Relaxed structures: ZrMo2O8

A uniaxial stress strained ZrMo2O8 along [010]. Positive strain is tensile. The atoms and the rest of the lattice relaxed, so that the only stress is the imposed one.

ZrMo2O8 (C2/c), -0.8% uniaxial strain along [010], relaxed in r2SCAN:
{"group": "C2/c", "cell": {"a": 11.527, "b": 7.856, "c": 7.482, "beta": 122.27}, "sites": [["Mo", "8f", 0.218, 0.2784, 0.2586], ["O", "8f", 0.0935, 0.1141, 0.0803], ["O", "8f", 0.1345, 0.4643, 0.1655], ["O", "8f", 0.1465, 0.204, 0.7876], ["O", "8f", 0.1531, 0.1657, 0.4382], ["Zr", "4e", 0, 0.0197, 0.75]]}

ZrMo2O8 (C2/c), -0.8% uniaxial strain along [010], relaxed in PBEsol:
{"group": "C2/c", "cell": {"a": 11.519, "b": 7.8, "c": 7.442, "beta": 122.06}, "sites": [["Mo", "8f", 0.2192, 0.2773, 0.2588], ["O", "8f", 0.0923, 0.1141, 0.0798], ["O", "8f", 0.1374, 0.4663, 0.1651], ["O", "8f", 0.145, 0.2054, 0.7876], ["O", "8f", 0.1533, 0.1659, 0.4386], ["Zr", "4e", 0, 0.0192, 0.75]]}

ZrMo2O8 (C2/c), -1.6% uniaxial strain along [010], relaxed in r2SCAN:
{"group": "C2/c", "cell": {"a": 11.573, "b": 7.793, "c": 7.483, "beta": 122.25}, "sites": [["Mo", "8f", 0.2188, 0.2785, 0.2588], ["O", "8f", 0.093, 0.1148, 0.08], ["O", "8f", 0.1368, 0.4667, 0.1655], ["O", "8f", 0.1465, 0.2045, 0.7881], ["O", "8f", 0.1528, 0.1667, 0.4381], ["Zr", "4e", 0, 0.0195, 0.75]]}

ZrMo2O8 (C2/c), -1.6% uniaxial strain along [010], relaxed in PBEsol:
{"group": "C2/c", "cell": {"a": 11.566, "b": 7.737, "c": 7.441, "beta": 122.02}, "sites": [["Mo", "8f", 0.2202, 0.277, 0.259], ["O", "8f", 0.0919, 0.1146, 0.0797], ["O", "8f", 0.1401, 0.4684, 0.165], ["O", "8f", 0.1446, 0.2063, 0.7879], ["O", "8f", 0.153, 0.1669, 0.4385], ["Zr", "4e", 0, 0.019, 0.75]]}

ZrMo2O8 (C2/c), -2.4% uniaxial strain along [010], relaxed in r2SCAN:
{"group": "C2/c", "cell": {"a": 11.621, "b": 7.729, "c": 7.483, "beta": 122.24}, "sites": [["Mo", "8f", 0.2199, 0.2783, 0.259], ["O", "8f", 0.0927, 0.1153, 0.0799], ["O", "8f", 0.1392, 0.4688, 0.1651], ["O", "8f", 0.1462, 0.2052, 0.7885], ["O", "8f", 0.1524, 0.1678, 0.438], ["Zr", "4e", 0, 0.0193, 0.75]]}

ZrMo2O8 (C2/c), -2.4% uniaxial strain along [010], relaxed in PBEsol:
{"group": "C2/c", "cell": {"a": 11.611, "b": 7.675, "c": 7.442, "beta": 121.98}, "sites": [["Mo", "8f", 0.2213, 0.2767, 0.2593], ["O", "8f", 0.0915, 0.1152, 0.0795], ["O", "8f", 0.1426, 0.4705, 0.1651], ["O", "8f", 0.1444, 0.2071, 0.7883], ["O", "8f", 0.1527, 0.1679, 0.4384], ["Zr", "4e", 0, 0.0189, 0.75]]}

ZrMo2O8 (C2/c), -2.4% uniaxial strain along [010], other dimensions held, relaxed in r2SCAN:
{"group": "C2/c", "cell": {"a": 11.482, "b": 7.729, "c": 7.48, "beta": 122.28}, "sites": [["Mo", "8f", 0.2193, 0.2786, 0.2591], ["O", "8f", 0.0932, 0.1139, 0.0811], ["O", "8f", 0.1368, 0.4682, 0.1632], ["O", "8f", 0.1455, 0.2075, 0.7891], ["O", "8f", 0.1519, 0.1676, 0.4381], ["Zr", "4e", 0, 0.0202, 0.75]]}

ZrMo2O8 (C2/c), -2.4% uniaxial strain along [010], other dimensions held, relaxed in PBEsol:
{"group": "C2/c", "cell": {"a": 11.473, "b": 7.675, "c": 7.442, "beta": 122.08}, "sites": [["Mo", "8f", 0.2207, 0.2771, 0.2594], ["O", "8f", 0.092, 0.1139, 0.0806], ["O", "8f", 0.1401, 0.47, 0.1625], ["O", "8f", 0.1437, 0.2095, 0.789], ["O", "8f", 0.1522, 0.1677, 0.4385], ["Zr", "4e", 0, 0.0198, 0.75]]}
